Trigonal PdNi4 from first principles

The starting structure is that of Ni (Fm-3m), with 1/5 of the Ni replaced by Pd in one ordered arrangement.

How was it computed?
The DFT code relaxed the cell in PBEsol, with the DFT code's soft PAW datasets, plane waves to 420 eV, Gaussian smearing of 0.1 eV. A copy was also relaxed with the machine-learned potential MACE-MPA-0.

Computing times, on virtual CPUs of a shared Intel Xeon (Granite Rapids) server
Method | k-points | One run
PBEsol | 17×17×17 | 50 s on 16 CPUs
MACE-MPA-0 | n/a | under 1 s on 1 CPU
One run is the wall time to compute the 5-atom cell from scratch, at fixed geometry with those k-points, plus any analysis of its bands, orbitals and charges, which differs between methods.

The density of states is a broadened average over interpolated bands, and can be 20% or more from the value at the Fermi level itself. Bulk PdNi4 was computed with parallel spins. At its relaxed geometry under PBEsol, the lower of two antiparallel starts ends within 15 meV per magnetic atom, so the true order is left open.

Where are the atoms?
data_PdNi4
_symmetry_space_group_name_H-M 'R-3m'
_symmetry_Int_Tables_number 166
_cell_length_a 2.545
_cell_length_b 2.545
_cell_length_c 30.478
_cell_angle_alpha 90
_cell_angle_beta 90
_cell_angle_gamma 120
loop_
_atom_site_label
_atom_site_fract_x
_atom_site_fract_y
_atom_site_fract_z
Ni1 0 0 0.4044
Ni2 0 0 0.1987
Pd1 0 0 0

What does the calculation predict?
Property | Method and value
Formation energy (eV/atom) | PBEsol gives 0.072, MACE-MPA-0 gives 0.068
Spin moment per atom (μB) | PBEsol gives 0.57
Volume per atom (Å³) | PBEsol gives 11.40, MACE-MPA-0 gives 11.98
Bulk modulus (GPa) | MACE-MPA-0 gives 203
Density of states at E_F (states/eV per atom) | PBEsol gives 1.63

It has no band gap in PBEsol, and the states at the Fermi level are mainly Ni d.

What is known of its stability?
At 0 K, MACE-MPA-0 finds no imaginary vibration in a supercell of 80 atoms. In PBEsol it is unstable against its elements.